Trigonal HfPtSe3Te from first principles

The starting structure is that of PtSe2 (P-3m1), with 1/4 of the Se replaced by Te and 1/2 of the Pt replaced by Hf in one ordered arrangement.

We optimised the atoms and lattice with plane-wave PBE+D3(BJ) in VASP, keeping the symmetry.

Computing times, on virtual CPUs of a shared server
Method | k-points | One run
PBE+D3(BJ) (VASP) | 12×12×4 | 2.6 min on 2 CPUs
TPSS (VASP) | 12×12×4 | 6.2 min on 4 CPUs
One run is the wall time to compute the 6-atom cell from scratch, at fixed geometry with those k-points, plus any analysis of its bands, orbitals and charges, which differs between methods.

The density of states is a broadened average over interpolated bands, and can be 20% or more from the value at the Fermi level itself.

Method | Formation energy (eV/atom) | Volume per atom (Å³) | Density of states at E_F (states/eV per atom)
PBE+D3(BJ) | −0.819 | 23.66 | 0.20

It has no band gap in PBE+D3(BJ), and the states at the Fermi level are mainly Hf d and Se p. Local-orbital optB88-vdW in the program CP2K disagrees on the volume per atom, giving 25.82 Å³.

data_HfPtSe3Te
_symmetry_space_group_name_H-M 'P3m1'
_symmetry_Int_Tables_number 156
_cell_length_a 3.791
_cell_length_b 3.791
_cell_length_c 11.402
_cell_angle_alpha 90
_cell_angle_beta 90
_cell_angle_gamma 120
loop_
_atom_site_label
_atom_site_fract_x
_atom_site_fract_y
_atom_site_fract_z
Se1 0.6667 0.3333 0.632
Se2 0.6667 0.3333 0.1241
Se3 0.3333 0.6667 0.3587
Te1 0.3333 0.6667 0.8817
Hf1 0 0 0.4945
Pt1 0 0 0.0089